Trigonal ScGaCO from first principles

ScGaCO was derived from ScAlCO (R-3m) by replacing Al by Ga.

We optimised the atoms and lattice with plane-wave r2SCAN in VASP, keeping the symmetry. We then ran the hybrid HSE06 (VASP) on the result.

Computing times, on virtual CPUs of a shared Intel Xeon server
Method | k-points | One run
r2SCAN (VASP) | 8×8×8 | 4.8 min on 1 CPU
mBJ (VASP) | 8×8×8 | 20 min on 1 CPU
LMBJ (VASP) | 8×8×8 | 22 min on 1 CPU
HSE06 (VASP) | 5×5×5 | 15 min on 16 CPUs
sX-LDA (VASP) | 5×5×5 | 26 min on 16 CPUs
One run is the wall time to compute the 8-atom cell from scratch, at fixed geometry with those k-points, plus any analysis of its bands, orbitals and charges, which differs between methods.

The formation energy's elemental references include diamond-cubic C. A mobility here is the drift mobility that phonons alone allow, with no impurities, defects or alloy disorder; a Hall mobility can be 0.6 to 2 times that. It is from the Boltzmann equation at the r2SCAN geometry, with bands fitted to a separate HSE06 run and spin–orbit coupling added. The phonons and couplings are PBEsol's, as the program for them takes no meta-GGA. The phonons are adjusted to match the speeds of sound and zone-centre vibrations of r2SCAN (VASP), and PBEsol's permittivity is lowered by a rule tuned to measured ones. In tests with r2SCAN the mobility was 0.7 to 1.2 times the highest measured one for the purest crystals (Si, Ge, GaAs and InP). Across 33 crystals this ratio was typically 1.3, as it was with PBEsol, and between 0.8 and 5 in four cases out of five. A change of under about 10% can be numerical.

Method | Band gap (eV) | Formation energy (eV/atom) | Volume per atom (Å³) | Electron mobility at 300 K (mean over directions), in cm²/(V s)
r2SCAN | 0.82 | −1.601 | 12.02 | 62
HSE06 | 1.39 | n/a | n/a | n/a

In r2SCAN the gap is indirect; the valence edge is mainly C p; the conduction edge is mainly Sc d.

At 0 K, r2SCAN finds no imaginary vibration at the zone centre, though the machine-learned potential SevenNet-0 finds it unstable, with imaginary vibration in a supercell of 32 atoms (down to 58i cm⁻¹).

The crystal is trigonal, R-3m (No. 166, hexagonal axes), with a = 3.295 Å, c = 30.670 Å. Its sites are C 6c (0, 0, 0.1198); O 6c (0, 0, 0.3008); Ga 6c (0, 0, 0.2370); Sc 3a (0, 0, 0), 3b (0, 0, 1/2).